Relaxed structures: V3B4

Films of V3B4 with (010) faces were cut to different thicknesses. Each has the bulk's composition, and bare surfaces. The in-plane lattice was held at the bulk's, and all atoms relaxed.

The (010) surface of V3B4 (Immm), 4.5 Å film, relaxed in r2SCAN:
21
Lattice="13.1536 0 0 0 2.968 0 0 0 16.0051" pbc="T T F"
B 0.867 1.484 6.475
B 12.287 1.484 6.475
B 1.733 0 6.609
V 4.085 0 6.569
V 9.068 0 6.569
B 11.42 0 6.609
V 6.577 1.484 6.637
V 0 0 8.003
B 5.701 0 8.003
B 7.453 0 8.003
V 2.5 1.484 8.003
B 4.773 1.484 8.003
B 8.381 1.484 8.003
V 10.653 1.484 8.003
B 1.733 0 9.396
V 4.085 0 9.436
V 9.068 0 9.436
B 11.42 0 9.396
V 6.577 1.484 9.369
B 0.867 1.484 9.53
B 12.287 1.484 9.53

The (010) surface of V3B4 (Immm), 4.5 Å film, relaxed in PBEsol:
21
Lattice="13.1192 0 0 0 2.9595 0 0 0 16.0051" pbc="T T F"
B 0.862 1.48 6.493
B 12.257 1.48 6.493
B 1.731 0 6.626
V 4.073 0 6.58
V 9.046 0 6.58
B 11.388 0 6.626
V 6.56 1.48 6.647
V 0 0 8.003
B 5.69 0 8.003
B 7.429 0 8.003
V 2.497 1.48 8.003
B 4.756 1.48 8.003
B 8.363 1.48 8.003
V 10.623 1.48 8.003
B 1.731 0 9.379
V 4.073 0 9.425
V 9.046 0 9.425
B 11.388 0 9.379
V 6.56 1.48 9.358
B 0.862 1.48 9.512
B 12.257 1.48 9.512

The (010) surface of V3B4 (Immm), 6.0 Å film, spin-polarized, relaxed in r2SCAN:
28
Lattice="13.1536 0 0 0 2.968 0 0 0 17.5076" pbc="T T F"
B 0.852 1.484 6.438
B 12.302 1.484 6.438
V 4.095 0 6.526
V 9.058 0 6.526
B 1.71 0 6.593
B 11.443 0 6.593
V 6.577 1.484 6.632
V 0 0 8.03
B 5.711 0 7.984
B 7.443 0 7.984
V 2.458 1.484 7.963
B 4.775 1.484 7.982
B 8.379 1.484 7.982
V 10.696 1.484 7.963
B 1.802 0 9.526
V 4.119 0 9.545
V 9.034 0 9.545
B 11.352 0 9.526
B 0.866 1.484 9.523
V 6.577 1.484 9.477
B 12.288 1.484 9.523
V 0 0 10.875
B 4.866 1.484 10.915
B 8.287 1.484 10.915
V 2.482 1.484 10.982
V 10.672 1.484 10.982
B 5.725 0 11.07
B 7.429 0 11.07

The (010) surface of V3B4 (Immm), 6.0 Å film, spin-polarized, relaxed in PBEsol:
28
Lattice="13.1192 0 0 0 2.9595 0 0 0 17.5076" pbc="T T F"
B 0.857 1.48 6.445
B 12.263 1.48 6.445
B 1.723 0 6.591
V 4.084 0 6.587
V 9.035 0 6.587
B 11.396 0 6.591
V 6.56 1.48 6.662
V 0 0 8.011
B 5.696 0 8.002
B 7.424 0 8.002
V 2.463 1.48 7.957
B 4.767 1.48 7.997
B 8.352 1.48 7.997
V 10.656 1.48 7.957
B 1.793 0 9.511
B 11.327 0 9.511
B 0.864 1.48 9.506
V 6.56 1.48 9.497
B 12.255 1.48 9.506
V 4.096 0 9.551
V 9.023 0 9.551
V 0 0 10.846
V 2.476 1.48 10.92
B 4.837 1.48 10.917
B 8.283 1.48 10.917
V 10.643 1.48 10.92
B 5.703 0 11.063
B 7.416 0 11.063

The (010) surface of V3B4 (Immm), 7.5 Å film, relaxed in r2SCAN:
35
Lattice="13.1536 0 0 0 2.968 0 0 0 19.0102" pbc="T T F"
B 0.857 1.484 6.417
B 12.297 1.484 6.417
B 1.722 0 6.577
V 4.071 0 6.568
V 9.083 0 6.568
B 11.431 0 6.577
V 6.577 1.484 6.616
V 0 0 8.044
B 5.709 0 7.964
B 7.444 0 7.964
V 2.468 1.484 7.961
B 4.778 1.484 7.977
B 8.376 1.484 7.977
V 10.686 1.484 7.961
B 1.783 0 9.505
V 4.117 0 9.505
V 9.036 0 9.505
B 11.37 0 9.505
B 0.866 1.484 9.505
V 6.577 1.484 9.505
B 12.288 1.484 9.505
V 0 0 10.966
B 5.709 0 11.046
B 7.444 0 11.046
V 2.468 1.484 11.049
B 4.778 1.484 11.033
B 8.376 1.484 11.033
V 10.686 1.484 11.049
B 1.722 0 12.434
V 4.071 0 12.442
V 9.083 0 12.442
B 11.431 0 12.434
V 6.577 1.484 12.394
B 0.857 1.484 12.594
B 12.297 1.484 12.594

The (010) surface of V3B4 (Immm), 7.5 Å film, relaxed in PBEsol:
35
Lattice="13.1192 0 0 0 2.9595 0 0 0 19.0102" pbc="T T F"
B 0.856 1.48 6.447
B 12.263 1.48 6.447
B 1.721 0 6.602
V 4.07 0 6.582
V 9.049 0 6.582
B 11.398 0 6.602
V 6.56 1.48 6.635
B 5.695 0 7.98
B 7.424 0 7.98
V 2.463 1.48 7.975
B 4.76 1.48 7.982
B 8.359 1.48 7.982
V 10.656 1.48 7.975
V 0 0 8.051
B 1.782 0 9.505
V 4.106 0 9.505
V 9.013 0 9.505
B 11.337 0 9.505
B 0.864 1.48 9.505
V 6.56 1.48 9.505
B 12.255 1.48 9.505
V 0 0 10.96
B 5.695 0 11.03
B 7.424 0 11.03
V 2.463 1.48 11.035
B 4.76 1.48 11.028
B 8.359 1.48 11.028
V 10.656 1.48 11.035
B 1.721 0 12.408
V 4.07 0 12.428
V 9.049 0 12.428
B 11.398 0 12.408
V 6.56 1.48 12.375
B 0.856 1.48 12.563
B 12.263 1.48 12.563
